Ta3W3C2N (P3)

This crystal was derived from TaNbN (P31m; itself made from Ta2N by substitution) by replacing 66.7% of the N by C in an ordered pattern, then replacing Nb by W.

How was it computed?
r2SCAN: meta-GGA DFT (VASP), gave the structure
SevenNet-l3i5: machine-learned potential, relaxed for itself

Computing times, on virtual CPUs of a shared server
Method | k-points | One run
r2SCAN (VASP) | 6×6×6 | not given
r2SCAN (GPAW) | 6×6×6 | 6.8 min on 4 CPUs
MS2 (GPAW) | 6×6×6 | 5.4 min on 6 CPUs
SevenNet-l3i5 | n/a | under 1 s on 1 CPU
One run is the wall time to compute the 9-atom cell from scratch, at fixed geometry with those k-points, plus any analysis of its bands, orbitals and charges, which differs between methods.

The density of states is a broadened average over interpolated bands, and can be 20% or more from the value at the Fermi level itself. The formation energy's elemental references include diamond-cubic C.

Where are the atoms?
The crystal is trigonal, P3 (No. 143), with a = 5.269 Å, c = 4.868 Å. Its sites are C 1c (2/3, 1/3, 0.489), 1a (0, 0, 0.017); N 1b (1/3, 2/3, 0.492); W 3d (0.3317, 0.3326, 0.248); Ta 3d (0.3340, 0.0007, 0.753).

What does the calculation predict?
Formation energy (eV/atom): r2SCAN gives −0.448, SevenNet-l3i5 gives −0.338
Volume per atom (Å³): r2SCAN gives 13.01, SevenNet-l3i5 gives 13.09
Bulk modulus (GPa): SevenNet-l3i5 gives 246
Density of states at E_F (states/eV per atom): r2SCAN gives 0.38

It has no band gap in r2SCAN, and the states at the Fermi level are mainly W d and Ta d.

What is known of its stability?
At 0 K, SevenNet-l3i5 finds no imaginary vibration in a supercell of 72 atoms.